Crystal record: RuSbAs (Pmn21)

The starting structure is that of RuAs2 (Pnnm), with half of the As replaced by Sb in one ordered arrangement.

How was it computed?
We optimised the atoms and lattice with plane-wave PBE in VASP, keeping the symmetry. We then ran the hybrid HSE06 (PySCF) and mBJ (VASP) on the result. For comparison we relaxed it with the machine-learned potential PET-OMat-S.

Computing times, on virtual CPUs of a shared server
Method | k-points | One run
PBE (VASP) | 8×4×4 | not given
mBJ (VASP) | 8×4×4 | not given
HSE06 (PySCF) | 4×2×2 | 21 min on 1 CPU
PET-OMat-S | n/a | under 1 s on 1 CPU
One run is the wall time to compute the 6-atom cell from scratch, at fixed geometry with those k-points, plus any analysis of its bands, orbitals and charges, which differs between methods.

What does the calculation predict?
Property | Method and value
Band gap (eV) | PBE gives 0.05, HSE06 gives 0.67, mBJ gives 0.25
Formation energy (eV/atom) | PBE gives −0.284, PET-OMat-S gives −0.263
Volume per atom (Å³) | PBE gives 19.46, PET-OMat-S gives 19.46
Bulk modulus (GPa) | PBE gives 132, PET-OMat-S gives 127
Shear modulus (GPa) | PBE gives 89, PET-OMat-S gives 78
Highest TO phonon at Γ (cm⁻¹) | PBE gives 272, PET-OMat-S gives 266

What is known of its stability?
At 0 K, PBE finds no imaginary vibration at the zone centre.

Where are the atoms?
data_RuSbAs
_symmetry_space_group_name_H-M 'Pmn21'
_symmetry_Int_Tables_number 31
_cell_length_a 3.123
_cell_length_b 6.499
_cell_length_c 5.751
_cell_angle_alpha 90
_cell_angle_beta 90
_cell_angle_gamma 90
loop_
_atom_site_label
_atom_site_fract_x
_atom_site_fract_y
_atom_site_fract_z
As1 0 0.3918 0.1821
Ru1 0 0.7332 0.99
Sb1 0 0.1146 0.828